Mo4TeS7 (Cm)

This crystal was modelled from MoTe2 (P63/mmc) by replacing 87.5% of the Te by S in an ordered pattern.

r2SCAN+rVV10: meta-GGA DFT (our DFT code), gave the structure
HSE06: hybrid DFT (our DFT code), at the r2SCAN+rVV10 geometry
rVV10: plane-wave DFT (our DFT code), relaxed for itself

Computing times, on virtual CPUs of a shared AMD EPYC server
Method | k-points | One run
r2SCAN+rVV10 (our DFT code) | 7×7×7 | 5.5 min on 2 CPUs
r2SCAN+rVV10 (VASP) | 7×7×7 | not given
rVV10 (our DFT code) | 7×7×7 | 4.5 min on 2 CPUs
r2SCAN (our DFT code) | 7×7×7 | 3.2 min on 2 CPUs
HSE06 (our DFT code) | 5×5×5 | 4.6 min on 4 CPUs
One run is the wall time to compute the 12-atom cell from scratch, at fixed geometry with those k-points, plus any analysis of its bands, orbitals and charges, which differs between methods. Semilocal runs correct the energies, forces and stresses of HSE06 (our DFT code) for a coarse k-mesh, and a single run's time leaves them out.

Spin-orbit coupling is left out of the properties listed below, though the crystal holds Te. The formation energy's elemental references include the S8 molecule. The HSE06 k-mesh is coarse, which can put its gap about 0.05 eV off.

Method | Band gap (eV) | Formation energy (eV/atom) | Volume per atom (Å³) | Harmonic-mean electron mass (m_e)
r2SCAN+rVV10 | 0.71 | −0.956 | 19.07 | 0.616
HSE06 | 1.07 | n/a | n/a | 0.536
rVV10 | 0.58 | −0.855 | 19.58 | 0.681

In r2SCAN+rVV10 the gap is indirect; the valence edge is mainly Mo d and S p; the conduction edge is mainly Mo d. The hybrid DD-r2SCANH in our DFT code has no result, as it needs a permittivity, and no sound one was reached.

Its r2SCAN+rVV10 energy of mixing from MoTe2 and MoS2 in the P63/mmc structure is +18 meV/atom.

The crystal is monoclinic (Cm). Its primitive cell in POSCAR format:
Mo4TeS7
1.0
-3.2162 0 0
0 5.5524 0.0038
1.6081 -2.7859 -12.8147
Mo S Te
4 7 1
Direct
0.8717 0.2062 0.7434
0.3715 0.7054 0.743
0.1311 0.8021 0.2622
0.6313 0.2916 0.2627
0.6921 0.0233 0.3841
0.1897 0.5233 0.3795
0.3114 0.9789 0.6228
0.8113 0.4783 0.6225
0.4317 0.0988 0.8635
0.9319 0.6011 0.8638
0.571 0.9032 0.142
0.0553 0.3878 0.1106